Computed properties of Li3AgBr4 (I-42m)

Li3AgBr4 was modelled from Li3AgI4 (I-42m) by replacing I by Br.

Our DFT code relaxed the cell in r2SCAN, with our DFT code's soft PAW datasets, plane waves to 500 eV, Gaussian smearing of 0.02 eV. That geometry also served for the hybrid HSE06 (Quantum ESPRESSO). A copy was also relaxed with PBEsol (our DFT code) and r2SCAN+SOC (our DFT code).

Computing times, on virtual CPUs of a shared Intel Xeon server
Method | k-points | One run
r2SCAN (our DFT code) | 6×6×6 | 2.1 min on 1 CPU
PBEsol (our DFT code) | 6×6×6 | 47 s on 1 CPU
r2SCAN+SOC (our DFT code) | 6×6×6 | 4 min on 2 CPUs
HSE06 (Quantum ESPRESSO) | 3×3×3 | not given
DD-r2SCANH (VASP) | 3×3×3 | not given
HSE06+BSE (VASP) | 5×5×5 | not given
One run is the wall time to compute the 8-atom cell from scratch, at fixed geometry with those k-points, plus any analysis of its bands, orbitals and charges, which differs between methods. One run of DD-r2SCANH (VASP) leaves out the run for its permittivity. The time of a method with +BSE in its name includes its semilocal bands and screening, but not the run whose gap it borrows.

The formation energy's elemental references include the Br2 molecule.

data_Li3AgBr4
_symmetry_space_group_name_H-M 'I-42m'
_symmetry_Int_Tables_number 121
_cell_length_a 5.958
_cell_length_b 5.958
_cell_length_c 11.819
_cell_angle_alpha 90
_cell_angle_beta 90
_cell_angle_gamma 90
loop_
_atom_site_label
_atom_site_fract_x
_atom_site_fract_y
_atom_site_fract_z
Li1 0 0 0
Li2 0 0.5 0.25
Ag1 0 0 0.5
Br1 0.2632 0.2632 0.3692

Li has 4 Br at 2.52 to 2.54 Å; Ag has 4 Br at 2.70 Å.

Property | r2SCAN | HSE06 | PBEsol | r2SCAN+SOC
Band gap (eV) | 3.86 | 4.51 | 3.23 | 3.78
Formation energy (eV/atom) | −1.504 | n/a | −1.336 | −1.501
Volume per atom (Å³) | 26.22 | n/a | 25.47 | 26.22
Mean static permittivity | 5.0 | n/a | 5.2 | n/a
Bulk modulus (GPa) | n/a | n/a | 23 | n/a
Harmonic-mean electron mass (m_e) | 0.395 | n/a | 0.365 | 0.394
Harmonic-mean hole mass (m_e) | n/a | n/a | n/a | 1.45

In r2SCAN the gap is direct; the valence edge is mainly Br p and Ag d. The hybrid DD-r2SCANH in the program VASP disagrees on the band gap, giving 6.29 eV. Excitons were added by the Bethe-Salpeter equation (HSE06+BSE, in VASP), on PBEsol bands moved rigidly to the gap of HSE06. In tests, such excitons' binding energies lay up to 35% above those of published calculations. The ions are held still. In a polar crystal their screening weakens the real binding, at times severalfold if it is well under 1 eV. The equation's k-mesh and limited bands can put its refractive index 5% off, or 10% near the absorption edge. HSE06's gap is often 1 to 3 eV too narrow in a wide-gap crystal, and about 1 eV in a thin film, which puts the excitons too low by as much, and an index up to 15% too high. In HSE06+BSE, the lowest direct exciton's binding energy is 0.78 eV, the lowest bright exciton's energy is 3.73 eV and the mean refractive index at 589 nm is 1.96. The binding energy counts from the smallest direct gap, and that exciton is bright.

At 0 K, r2SCAN finds no imaginary vibration at the zone centre.